Relaxed structures: Ta2TiC3

In Ta2TiC3, every Ta atom was replaced by V, Zr or Nb. Each began in the structure of Ta2TiC3, and the atoms and the lattice relaxed within its symmetry.

V2TiC3 (P-3m1), held on the lattice of Ta2TiC3, relaxed in PBE (GPAW):
{"group": "P-3m1", "cell": {"a": 3.141, "c": 7.662}, "sites": [["C", "1b", 0, 0, 0.5], ["C", "2d", "1/3", "2/3", 0.8264], ["Ti", "1a", 0, 0, 0], ["V", "2d", "1/3", "2/3", 0.3418]]}
